Relaxed structures: In4PSb3

In In4PSb3, every P atom was replaced by N or As. Each began in the structure of In4PSb3, and the atoms and the lattice relaxed within its symmetry.

In4AsSb3 (R3m), relaxed in r2SCAN (VASP):
{"group": "R3m", "cell": {"a": 4.56, "c": 44.672}, "sites": [["As", "3a", 0, 0, 0.8127], ["In", "3a", 0, 0, 0.0012], ["In", "3a", 0, 0, 0.249], ["In", "3a", 0, 0, 0.4966], ["In", "3a", 0, 0, 0.7534], ["Sb", "3a", 0, 0, 0.0645], ["Sb", "3a", 0, 0, 0.3124], ["Sb", "3a", 0, 0, 0.5602]]}

In4AsSb3 (R3m), held on the lattice of In4PSb3, relaxed in r2SCAN (VASP):
{"group": "R3m", "cell": {"a": 4.523, "c": 44.379}, "sites": [["As", "3a", 0, 0, 0.1872], ["In", "3a", 0, 0, 0.2466], ["In", "3a", 0, 0, 0.5035], ["In", "3a", 0, 0, 0.751], ["In", "3a", 0, 0, 0.9988], ["Sb", "3a", 0, 0, 0.4398], ["Sb", "3a", 0, 0, 0.6877], ["Sb", "3a", 0, 0, 0.9355]]}

In4AsSb3 (R3m), held on the lattice of In4PSb3, relaxed in PBEsol (VASP):
{"group": "R3m", "cell": {"a": 4.498, "c": 44.147}, "sites": [["As", "3a", 0, 0, 0.8129], ["In", "3a", 0, 0, 0.0013], ["In", "3a", 0, 0, 0.249], ["In", "3a", 0, 0, 0.4964], ["In", "3a", 0, 0, 0.7535], ["Sb", "3a", 0, 0, 0.0645], ["Sb", "3a", 0, 0, 0.3123], ["Sb", "3a", 0, 0, 0.5601]]}
